Relaxed structures: MnGa2O4

Films of MnGa2O4 with (110) faces were cut to different thicknesses. Each has the bulk's composition, and bare surfaces. Indices refer to the conventional cell of the ordered crystal (C2/m). The in-plane lattice was held at the bulk's, and all atoms relaxed.

MnGa2O4 (C2/m), spin-polarized, not the ground state, relaxed in r2SCAN+rVV10:
{"group": "C2/m", "cell": {"a": 11.084, "b": 2.985, "c": 4.992, "beta": 115.39}, "sites": [["Ga", "4i", 0.2182, 0.5, 0.7131], ["Mn", "2a", 0, 0, 0], ["O", "4i", 0.1411, 0, 0.4568], ["O", "4i", 0.1471, 0.5, 0.9964]]}

The (110) surface of MnGa2O4 (C2/m), 5.7 Å film, spin-polarized, not the ground state, relaxed in HSE06:
14
Lattice="4.9908 0.0189 0 -2.3924 5.2559 0 0 0 17.8977" pbc="T T F"
O -1.776 4.136 6.705
O 1.117 2.264 6.821
Ga -0.161 3.536 7.165
Mn 0.061 0.641 7.537
Ga 2.314 3.025 8.01
O 0.908 4.757 8.062
O -0.993 2.321 8.444
O 1.003 0.276 9.454
O 1.7 3.115 9.836
Ga 0.294 4.847 9.888
Mn -0.051 1.956 10.361
Ga 2.769 4.336 10.732
O 3.884 0.352 11.077
O -0.607 3.717 11.193

The (110) surface of MnGa2O4 (C2/m), 5.7 Å film, spin-polarized, not the ground state, relaxed in PBEsol:
14
Lattice="5.0114 0 0 -2.422 5.2212 0 0 0 17.8977" pbc="T T F"
O -1.807 4.103 6.71
O 1.098 2.207 6.818
Ga -0.178 3.498 7.17
Mn 0.066 0.612 7.551
Ga 2.307 2.958 8.021
O 0.907 4.733 8.05
O -1.006 2.273 8.463
O 1.006 0.302 9.435
O 1.683 3.063 9.848
Ga 0.282 4.838 9.876
Mn -0.066 1.964 10.347
Ga 2.768 4.298 10.728
O 3.913 0.369 11.08
O -0.615 3.694 11.187

The (110) surface of MnGa2O4 (C2/m), 5.7 Å film, spin-polarized, not the ground state, relaxed in r2SCAN:
14
Lattice="4.9997 0.0124 0 -2.4034 5.2433 0 0 0 17.8977" pbc="T T F"
O -1.786 4.116 6.714
O 1.115 2.242 6.825
Ga -0.163 3.52 7.171
Mn 0.054 0.629 7.535
Ga 2.319 2.989 8.018
O 0.902 4.752 8.059
O -0.993 2.301 8.456
O 0.999 0.288 9.441
O 1.701 3.092 9.838
Ga 0.284 4.856 9.88
Mn -0.048 1.96 10.363
Ga 2.766 4.325 10.727
O 3.891 0.36 11.073
O -0.611 3.716 11.184

The (110) surface of MnGa2O4 (C2/m), 5.7 Å film, spin-polarized, not the ground state, relaxed in r2SCAN+rVV10:
14
Lattice="4.9918 0.018 0 -2.3937 5.2158 0 0 0 17.8977" pbc="T T F"
O -1.781 4.094 6.706
O 1.121 2.231 6.824
Ga -0.157 3.511 7.168
Mn 0.052 0.629 7.534
Ga 2.321 2.978 8.019
O 0.908 4.739 8.061
O -0.981 2.298 8.464
O 0.991 0.279 9.434
O 1.699 3.072 9.837
Ga 0.286 4.833 9.879
Mn -0.043 1.948 10.364
Ga 2.764 4.3 10.73
O 3.881 0.364 11.074
O -0.604 3.699 11.191

The (110) surface of MnGa2O4 (C2/m), 8.6 Å film, spin-polarized, not the ground state, relaxed in HSE06:
21
Lattice="4.9908 0.0189 0 -2.3924 5.2559 0 0 0 20.766" pbc="T T F"
O 3.076 4.042 6.688
O 1.011 2.132 6.861
Ga -0.285 3.407 7.116
Mn -0.096 0.518 7.564
Ga 2.223 2.932 8.018
O 0.695 4.713 7.981
O 3.9 2.26 8.458
O -1.667 5.211 9.519
O 1.516 3.098 9.797
Ga 0.076 4.619 9.776
Mn 0.006 1.731 10.383
O 3.488 0.383 10.969
Ga 2.536 4.118 10.99
O -0.712 3.507 11.247
O 1.103 1.221 12.308
Ga 2.781 0.549 12.748
O 1.916 4.024 12.785
Mn 0.109 2.944 13.202
Ga 0.298 0.055 13.65
O 3.993 1.35 13.905
O -0.465 4.695 14.078

The (110) surface of MnGa2O4 (C2/m), 8.6 Å film, spin-polarized, not the ground state, relaxed in PBEsol:
21
Lattice="5.0114 0 0 -2.422 5.2212 0 0 0 20.766" pbc="T T F"
O 3.058 3.942 6.732
O 0.986 2.044 6.863
Ga -0.279 3.368 7.148
Mn -0.103 0.445 7.598
Ga 2.255 2.752 8.021
O 0.62 4.769 7.965
O 3.951 2.169 8.51
O -1.708 5.207 9.545
O 1.504 3.052 9.765
Ga 0.058 4.606 9.772
Mn 0 1.717 10.383
O 3.507 0.382 11.001
Ga 2.531 4.049 10.994
O -0.714 3.448 11.221
O 1.06 1.265 12.256
Ga 2.756 0.682 12.745
O 1.97 3.886 12.801
Mn 0.103 2.989 13.168
Ga 0.279 0.065 13.618
O 4.026 1.39 13.903
O -0.468 4.713 14.034

The (110) surface of MnGa2O4 (C2/m), 8.6 Å film, spin-polarized, not the ground state, relaxed in r2SCAN:
21
Lattice="4.9997 0.0124 0 -2.4034 5.2433 0 0 0 20.766" pbc="T T F"
O 3.075 4.004 6.705
O 1.01 2.103 6.871
Ga -0.279 3.393 7.129
Mn -0.1 0.494 7.574
Ga 2.241 2.87 8.026
O 0.67 4.734 7.977
O 3.924 2.232 8.483
O -1.681 5.201 9.521
O 1.516 3.084 9.788
Ga 0.068 4.612 9.774
Mn 0.004 1.726 10.383
O 3.492 0.381 10.978
Ga 2.537 4.096 10.992
O -0.714 3.494 11.245
O 1.085 1.233 12.283
Ga 2.767 0.594 12.74
O 1.935 3.974 12.789
Mn 0.108 2.958 13.192
Ga 0.288 0.059 13.637
O 3.998 1.362 13.895
O -0.47 4.704 14.061

The (110) surface of MnGa2O4 (C2/m), 8.6 Å film, spin-polarized, not the ground state, relaxed in r2SCAN+rVV10:
21
Lattice="4.9918 0.018 0 -2.3937 5.2158 0 0 0 20.766" pbc="T T F"
O 3.078 3.988 6.703
O 1.023 2.095 6.875
Ga -0.266 3.386 7.127
Mn -0.094 0.498 7.578
Ga 2.25 2.863 8.033
O 0.68 4.725 7.979
O 3.935 2.239 8.496
O -1.675 5.169 9.513
O 1.519 3.067 9.791
Ga 0.074 4.59 9.772
Mn 0.006 1.718 10.383
O 3.485 0.387 10.975
Ga 2.537 4.08 10.994
O -0.706 3.482 11.253
O 1.07 1.214 12.27
Ga 2.754 0.591 12.733
O 1.93 3.945 12.787
Mn 0.106 2.938 13.188
Ga 0.278 0.05 13.639
O 3.981 1.359 13.891
O -0.467 4.681 14.063

The (110) surface of MnGa2O4 (C2/m), 11.5 Å film, spin-polarized, not the ground state, relaxed in HSE06:
28
Lattice="4.9908 0.0189 0 -2.3924 5.2559 0 0 0 23.6344" pbc="T T F"
O 2.997 4.047 6.665
O 0.943 2.14 6.851
Ga -0.366 3.406 7.071
Mn -0.159 0.531 7.539
O 0.632 4.706 7.931
Ga 2.133 2.967 8.028
O 3.821 2.288 8.445
O 0.653 0.014 9.486
Ga -0.003 4.623 9.713
O 1.447 3.137 9.812
Mn -0.155 1.787 10.345
O 3.363 0.405 10.914
Ga 2.474 4.241 11.01
O -0.783 3.566 11.257
O 0.799 0.763 12.377
Ga 2.533 0.106 12.624
O 1.644 3.942 12.72
Mn 0.171 2.541 13.289
O 3.56 1.21 13.822
Ga 2.617 4.979 13.921
O -0.637 4.314 14.149
O 1.186 2.059 15.189
Ga 2.874 1.38 15.606
O 1.982 4.897 15.703
Mn 0.175 3.797 16.096
Ga 0.382 0.923 16.564
O -0.927 2.188 16.783
O 2.009 0.3 16.97

The (110) surface of MnGa2O4 (C2/m), 11.5 Å film, spin-polarized, not the ground state, relaxed in PBEsol:
28
Lattice="5.0114 0 0 -2.422 5.2212 0 0 0 23.6344" pbc="T T F"
O 3.005 4.064 6.67
O 0.946 2.152 6.845
Ga -0.359 3.441 7.065
Mn -0.136 0.571 7.551
O 0.634 4.781 7.896
Ga 2.151 2.964 8.034
O 3.855 2.301 8.467
O 0.677 0.137 9.481
Ga 0.003 4.689 9.683
O 1.45 3.174 9.804
Mn -0.174 1.874 10.319
O 3.404 0.469 10.93
Ga 2.488 4.289 11.025
O -0.775 3.609 11.24
O 0.775 0.684 12.395
Ga 2.524 0.003 12.609
O 1.607 3.823 12.705
Mn 0.174 2.418 13.315
O 3.561 1.118 13.83
Ga 2.586 4.825 13.951
O -0.677 4.155 14.154
O 1.157 1.991 15.168
Ga 2.86 1.328 15.601
O 1.955 4.732 15.738
Mn 0.136 3.721 16.084
Ga 0.359 0.851 16.569
O -0.946 2.14 16.789
O 2.007 0.228 16.964

The (110) surface of MnGa2O4 (C2/m), 11.5 Å film, spin-polarized, not the ground state, relaxed in r2SCAN:
28
Lattice="4.9997 0.0124 0 -2.4034 5.2433 0 0 0 23.6344" pbc="T T F"
O 3.009 4.031 6.68
O 0.955 2.125 6.866
Ga -0.354 3.399 7.078
Mn -0.153 0.527 7.548
O 0.633 4.72 7.926
Ga 2.154 2.941 8.043
O 3.846 2.277 8.469
O 0.664 0.03 9.487
Ga 0.001 4.626 9.707
O 1.456 3.135 9.818
Mn -0.145 1.796 10.354
O 3.373 0.42 10.915
Ga 2.484 4.243 11.021
O -0.777 3.57 11.267
O 0.787 0.746 12.367
Ga 2.526 0.084 12.614
O 1.637 3.908 12.719
Mn 0.155 2.519 13.281
O 3.555 1.193 13.816
Ga 2.606 4.945 13.927
O -0.653 4.285 14.147
O 1.164 2.05 15.166
Ga 2.857 1.387 15.591
O 1.974 4.851 15.708
Mn 0.164 3.788 16.086
Ga 0.365 0.916 16.556
O -0.945 2.19 16.769
O 2.002 0.297 16.954

The (110) surface of MnGa2O4 (C2/m), 11.5 Å film, spin-polarized, not the ground state, relaxed in r2SCAN+rVV10:
28
Lattice="4.9918 0.018 0 -2.3937 5.2158 0 0 0 23.6344" pbc="T T F"
O 3.025 4.012 6.685
O 0.982 2.11 6.88
Ga -0.328 3.385 7.083
Mn -0.138 0.526 7.56
O 0.657 4.705 7.933
Ga 2.175 2.93 8.059
O 3.87 2.283 8.491
O 0.67 0.012 9.488
Ga 0.018 4.594 9.71
O 1.468 3.114 9.831
Mn -0.122 1.779 10.368
O 3.368 0.428 10.913
Ga 2.494 4.223 11.033
O -0.758 3.55 11.292
O 0.774 0.745 12.343
Ga 2.513 0.09 12.601
O 1.639 3.885 12.722
Mn 0.137 2.516 13.266
O 3.539 1.199 13.804
Ga 2.596 4.934 13.925
O -0.655 4.283 14.146
O 1.137 2.03 15.143
Ga 2.832 1.383 15.575
O 1.957 4.823 15.701
Mn 0.153 3.768 16.074
Ga 0.343 0.91 16.552
O -0.966 2.185 16.754
O 1.983 0.301 16.95

The (110) surface of MnGa2O4 (C2/m), 14.3 Å film, spin-polarized, not the ground state, relaxed in HSE06:
35
Lattice="4.9908 0.0189 0 -2.3924 5.2559 0 0 0 26.5027" pbc="T T F"
O 2.973 4.03 6.658
O 0.921 2.117 6.861
Ga -0.394 3.38 7.06
Mn -0.184 0.514 7.543
O 0.615 4.675 7.919
Ga 2.103 2.967 8.038
O 3.794 2.288 8.458
O -1.781 5.217 9.481
Ga -0.045 4.581 9.693
O 1.399 3.117 9.827
Mn -0.174 1.753 10.359
O 3.308 0.389 10.873
Ga 2.419 4.226 11.043
O -0.828 3.559 11.301
O 0.72 0.8 12.325
Ga 2.454 0.104 12.561
O 1.589 3.97 12.754
Mn 0.01 2.597 13.251
O 3.422 1.243 13.748
Ga 2.556 5.108 13.941
O -0.7 4.394 14.178
O 0.848 1.635 15.202
Ga 2.592 0.987 15.46
O 1.702 4.824 15.629
Mn 0.194 3.44 16.144
O 3.611 2.096 16.676
Ga 0.064 0.612 16.809
O -0.592 5.233 17.022
O 1.216 2.925 18.045
Ga 2.907 2.246 18.464
O 4.395 0.538 18.583
Mn 0.204 4.68 18.96
Ga 0.414 1.814 19.443
O -0.901 3.077 19.641
O 2.038 1.183 19.845

The (110) surface of MnGa2O4 (C2/m), 14.3 Å film, spin-polarized, not the ground state, relaxed in PBEsol:
35
Lattice="5.0114 0 0 -2.422 5.2212 0 0 0 26.5027" pbc="T T F"
O 3 4.02 6.665
O 0.944 2.094 6.871
Ga -0.374 3.377 7.059
Mn -0.149 0.527 7.562
O 0.647 4.698 7.898
Ga 2.136 2.947 8.056
O 3.842 2.279 8.492
O 0.644 0.019 9.475
Ga -0.031 4.592 9.672
O 1.411 3.112 9.84
Mn -0.162 1.795 10.354
O 3.353 0.437 10.866
Ga 2.441 4.237 11.065
O -0.815 3.569 11.32
O 0.715 0.801 12.311
Ga 2.465 0.092 12.541
O 1.577 3.914 12.76
Mn 0 2.575 13.251
O 3.435 1.237 13.743
Ga 2.547 5.058 13.962
O -0.715 4.349 14.192
O 0.815 1.581 15.183
Ga 2.57 0.914 15.438
O 1.658 4.713 15.636
Mn 0.162 3.356 16.149
O 3.6 2.038 16.663
Ga 0.031 0.558 16.83
O -0.644 5.131 17.028
O 1.169 2.872 18.011
Ga 2.876 2.204 18.447
O 4.364 0.453 18.604
Mn 0.149 4.624 18.941
Ga 0.374 1.774 19.444
O -0.944 3.056 19.632
O 2.012 1.131 19.837

The (110) surface of MnGa2O4 (C2/m), 14.3 Å film, spin-polarized, not the ground state, relaxed in r2SCAN:
35
Lattice="4.9997 0.0124 0 -2.4034 5.2433 0 0 0 26.5027" pbc="T T F"
O 2.989 4.019 6.673
O 0.938 2.105 6.878
Ga -0.379 3.374 7.066
Mn -0.175 0.515 7.554
O 0.625 4.686 7.917
Ga 2.126 2.949 8.055
O 3.822 2.281 8.481
O -1.777 5.22 9.482
Ga -0.038 4.584 9.689
O 1.412 3.114 9.837
Mn -0.161 1.764 10.368
O 3.324 0.406 10.873
Ga 2.432 4.228 11.055
O -0.819 3.564 11.315
O 0.719 0.797 12.318
Ga 2.458 0.098 12.553
O 1.59 3.949 12.759
Mn 0.006 2.589 13.251
O 3.423 1.242 13.743
Ga 2.555 5.093 13.95
O -0.706 4.381 14.185
O 0.832 1.614 15.188
Ga 2.581 0.963 15.448
O 1.688 4.785 15.63
Mn 0.173 3.414 16.135
O 3.601 2.077 16.665
Ga 0.05 0.594 16.814
O -0.613 5.202 17.02
O 1.191 2.91 18.021
Ga 2.886 2.242 18.447
O 4.388 0.505 18.586
Mn 0.188 4.663 18.949
Ga 0.392 1.804 19.436
O -0.926 3.074 19.625
O 2.024 1.172 19.83

The (110) surface of MnGa2O4 (C2/m), 14.3 Å film, spin-polarized, not the ground state, relaxed in r2SCAN+rVV10:
35
Lattice="4.9918 0.018 0 -2.3937 5.2158 0 0 0 26.5027" pbc="T T F"
O 2.999 3.992 6.684
O 0.959 2.083 6.895
Ga -0.357 3.355 7.076
Mn -0.165 0.506 7.57
O 0.64 4.667 7.93
Ga 2.144 2.926 8.074
O 3.842 2.277 8.507
O -1.765 5.176 9.489
Ga -0.025 4.55 9.697
O 1.424 3.086 9.851
Mn -0.145 1.745 10.384
O 3.321 0.408 10.876
Ga 2.44 4.201 11.067
O -0.802 3.541 11.332
O 0.714 0.788 12.312
Ga 2.455 0.1 12.55
O 1.598 3.922 12.766
Mn 0.009 2.577 13.251
O 3.413 1.249 13.736
Ga 2.556 5.072 13.952
O -0.696 4.365 14.19
O 0.82 1.612 15.171
Ga 2.57 0.971 15.436
O 1.689 4.764 15.626
Mn 0.163 3.408 16.119
O 3.586 2.085 16.652
Ga 0.044 0.604 16.806
O -0.61 5.193 17.013
O 1.168 2.895 17.996
Ga 2.866 2.246 18.429
O 4.37 0.504 18.573
Mn 0.184 4.647 18.933
Ga 0.376 1.799 19.426
O -0.94 3.071 19.608
O 2.011 1.179 19.819
